Relaxed structures: CdFCl

In CdFCl, a fraction x of the Cd atoms was replaced by Ca. Every composition used one cell of 12 atoms with 4 of these sites, and the atoms and the lattice relaxed.

CdFCl (R-3m), relaxed in r2SCAN+D3(BJ):
{"group": "R-3m", "cell": {"a": 3.837, "c": 26.611}, "sites": [["Cd", "6c", 0, 0, 0.1079], ["Cl", "6c", 0, 0, 0.389], ["F", "6c", 0, 0, 0.1942]]}

CdFCl (R-3m), relaxed in rVV10:
{"group": "R-3m", "cell": {"a": 3.897, "c": 26.441}, "sites": [["Cd", "6c", 0, 0, 0.1065], ["Cl", "6c", 0, 0, 0.3867], ["F", "6c", 0, 0, 0.195]]}

CdFCl (R-3m), relaxed in HSE06+D3(BJ):
{"group": "R-3m", "cell": {"a": 3.847, "c": 26.154}, "sites": [["Cd", "6c", 0, 0, 0.1069], ["Cl", "6c", 0, 0, 0.3881], ["F", "6c", 0, 0, 0.1946]]}

CaCd3F4Cl4 (Pm), relaxed in rVV10:
{"group": "Pm", "cell": {"a": 6.812, "b": 3.915, "c": 9.121, "beta": 104.44}, "sites": [["Ca", "1a", 0.8894, 0, 0.6673], ["Cd", "1a", 0.11, 0, 0.3201], ["Cd", "1b", 0.3897, 0.5, 0.6856], ["Cd", "1b", 0.6044, 0.5, 0.3169], ["Cl", "1a", 0.3851, 0, 0.1622], ["Cl", "1a", 0.604, 0, 0.8384], ["Cl", "1b", 0.1217, 0.5, 0.8461], ["Cl", "1b", 0.8919, 0.5, 0.164], ["F", "1a", 0.1825, 0, 0.5816], ["F", "1a", 0.7983, 0, 0.4083], ["F", "1b", 0.3141, 0.5, 0.4222], ["F", "1b", 0.7089, 0.5, 0.5872]]}

CaCd3F4Cl4 (Pm), relaxed in HSE06+D3(BJ):
{"group": "Pm", "cell": {"a": 6.745, "b": 3.87, "c": 9.007, "beta": 104.45}, "sites": [["Ca", "1a", 0.8895, 0, 0.6669], ["Cd", "1a", 0.1102, 0, 0.3203], ["Cd", "1b", 0.3887, 0.5, 0.6844], ["Cd", "1b", 0.6049, 0.5, 0.3178], ["Cl", "1a", 0.3864, 0, 0.1667], ["Cl", "1a", 0.5999, 0, 0.8346], ["Cl", "1b", 0.1238, 0.5, 0.8445], ["Cl", "1b", 0.8938, 0.5, 0.1682], ["F", "1a", 0.1813, 0, 0.5794], ["F", "1a", 0.7974, 0, 0.4077], ["F", "1b", 0.3153, 0.5, 0.4237], ["F", "1b", 0.7088, 0.5, 0.5858]]}

CaCdF2Cl2 (P2/m), relaxed in rVV10:
{"group": "P2/m", "cell": {"a": 6.89, "b": 3.925, "c": 9.158, "beta": 104.96}, "sites": [["Ca", "2m", 0.1145, 0, 0.334], ["Cd", "2n", 0.3872, 0.5, 0.6905], ["Cl", "2m", 0.3954, 0, 0.1655], ["Cl", "2n", 0.1164, 0.5, 0.8453], ["F", "2m", 0.1849, 0, 0.5913], ["F", "2n", 0.2968, 0.5, 0.4222]]}

CaCdF2Cl2 (P2/m), relaxed in HSE06+D3(BJ) (doubtful: this method may have relaxed the cell to another structure than the given one):
{"group": "P2/m", "cell": {"a": 7.122, "b": 3.859, "c": 9.035, "beta": 107.38}, "sites": [["Ca", "2m", 0.1223, 0, 0.3408], ["Cd", "2n", 0.3618, 0.5, 0.7041], ["Cl", "2m", 0.4031, 0, 0.1815], ["Cl", "2n", 0.1101, 0.5, 0.8524], ["F", "2m", 0.1716, 0, 0.6019], ["F", "2n", 0.2827, 0.5, 0.4397]]}

Ca3CdF4Cl4 (Pm), relaxed in rVV10:
{"group": "Pm", "cell": {"a": 6.891, "b": 3.947, "c": 9.199, "beta": 104.46}, "sites": [["Ca", "1a", 0.8908, 0, 0.6743], ["Ca", "1b", 0.3879, 0.5, 0.6726], ["Ca", "1b", 0.6093, 0.5, 0.3313], ["Cd", "1a", 0.1135, 0, 0.3105], ["Cl", "1a", 0.381, 0, 0.1573], ["Cl", "1a", 0.6104, 0, 0.8416], ["Cl", "1b", 0.115, 0.5, 0.841], ["Cl", "1b", 0.8995, 0.5, 0.1696], ["F", "1a", 0.1873, 0, 0.5781], ["F", "1a", 0.7868, 0, 0.4144], ["F", "1b", 0.3194, 0.5, 0.4168], ["F", "1b", 0.699, 0.5, 0.5925]]}

Ca3CdF4Cl4 (Pm), relaxed in HSE06+D3(BJ):
{"group": "Pm", "cell": {"a": 6.839, "b": 3.909, "c": 9.083, "beta": 104.52}, "sites": [["Ca", "1a", 0.8902, 0, 0.674], ["Ca", "1b", 0.3879, 0.5, 0.6724], ["Ca", "1b", 0.6089, 0.5, 0.3305], ["Cd", "1a", 0.1147, 0, 0.3106], ["Cl", "1a", 0.3787, 0, 0.1582], ["Cl", "1a", 0.6101, 0, 0.8417], ["Cl", "1b", 0.1149, 0.5, 0.8403], ["Cl", "1b", 0.9036, 0.5, 0.1732], ["F", "1a", 0.1865, 0, 0.5759], ["F", "1a", 0.7855, 0, 0.4139], ["F", "1b", 0.32, 0.5, 0.4166], ["F", "1b", 0.6988, 0.5, 0.5925]]}

CaFCl (R-3m), relaxed in r2SCAN+D3(BJ):
{"group": "R-3m", "cell": {"a": 3.934, "c": 27.085}, "sites": [["Ca", "6c", 0, 0, 0.3906], ["Cl", "6c", 0, 0, 0.1114], ["F", "6c", 0, 0, 0.3053]]}

CaFCl (R-3m), relaxed in rVV10:
{"group": "R-3m", "cell": {"a": 3.964, "c": 26.963}, "sites": [["Ca", "6c", 0, 0, 0.3915], ["Cl", "6c", 0, 0, 0.1128], ["F", "6c", 0, 0, 0.3049]]}

CaFCl (R-3m), relaxed in HSE06+D3(BJ):
{"group": "R-3m", "cell": {"a": 3.93, "c": 26.63}, "sites": [["Ca", "6c", 0, 0, 0.1084], ["Cl", "6c", 0, 0, 0.3871], ["F", "6c", 0, 0, 0.1952]]}
